Relaxed structures: Pt12CoNi2

In Pt12CoNi2, every Co atom was replaced by Fe, Cu or Ru. Each began in the structure of Pt12CoNi2, and the atoms and the lattice relaxed within its symmetry.

Pt12CoNi2 (I4/m), spin-polarized, relaxed in PBEsol (VASP):
{"group": "I4/m", "cell": {"a": 6.079, "c": 11.549}, "sites": [["Co", "2a", 0, 0, 0], ["Ni", "4e", 0, 0, 0.3341], ["Pt", "8h", 0.1044, 0.2979, 0.5], ["Pt", "16i", 0.1032, 0.2971, 0.1665]]}
